Relaxed structures: PtOTe

In PtOTe, every Pt atom was replaced by Ru, Hf, Ir or Pb. Each began in the structure of PtOTe, and the atoms and the lattice relaxed within its symmetry.

PtOTe (P3m1), unstable to distortion according to a learned potential, relaxed in r2SCAN+rVV10 (VASP):
{"group": "P3m1", "cell": {"a": 3.641, "c": 4.304}, "sites": [["O", "1a", 0, 0, 0.7305], ["Pt", "1b", "1/3", "2/3", 0.9664], ["Te", "1c", "2/3", "1/3", 0.3031]]}

HfOTe (P3m1), relaxed in r2SCAN+rVV10 (VASP):
{"group": "P3m1", "cell": {"a": 3.567, "c": 5.388}, "sites": [["Hf", "1b", "1/3", "2/3", 0.9113], ["O", "1a", 0, 0, 0.8068], ["Te", "1c", "2/3", "1/3", 0.2819]]}

HfOTe (P3m1), relaxed in rev-vdW-DF2 (VASP):
{"group": "P3m1", "cell": {"a": 3.57, "c": 5.366}, "sites": [["Hf", "1b", "1/3", "2/3", 0.9085], ["O", "1a", 0, 0, 0.8057], ["Te", "1c", "2/3", "1/3", 0.2858]]}

IrOTe (P3m1), unstable to distortion according to a learned potential, relaxed in r2SCAN+rVV10 (VASP) (doubtful: two programs disagree under rev-vdW-DF2):
{"group": "P3m1", "cell": {"a": 3.538, "c": 4.675}, "sites": [["Ir", "1b", "1/3", "2/3", 0.9592], ["O", "1a", 0, 0, 0.7553], ["Te", "1c", "2/3", "1/3", 0.2855]]}

IrOTe (P3m1), unstable to distortion according to a learned potential, relaxed in rev-vdW-DF2 (VASP) (doubtful: two programs disagree under rev-vdW-DF2):
{"group": "P3m1", "cell": {"a": 3.549, "c": 4.651}, "sites": [["Ir", "1b", "1/3", "2/3", 0.9568], ["O", "1a", 0, 0, 0.7526], ["Te", "1c", "2/3", "1/3", 0.2906]]}

HfOTe (P-6m2), held on the lattice of PtOTe, relaxed in r2SCAN+rVV10 (VASP) (doubtful: a control may not isolate what it is meant to, or may not be quite as described):
{"group": "P-6m2", "cell": {"a": 3.641, "c": 4.302}, "sites": [["Hf", "1d", "1/3", "2/3", 0.5], ["O", "1b", 0, 0, 0.5], ["Te", "1e", "2/3", "1/3", 0]]}

HfOTe (P-6m2), held on the lattice of PtOTe, relaxed in rev-vdW-DF2 (VASP) (doubtful: a control may not isolate what it is meant to, or may not be quite as described):
{"group": "P-6m2", "cell": {"a": 3.662, "c": 4.266}, "sites": [["Hf", "1d", "1/3", "2/3", 0.5], ["O", "1b", 0, 0, 0.5], ["Te", "1e", "2/3", "1/3", 0]]}
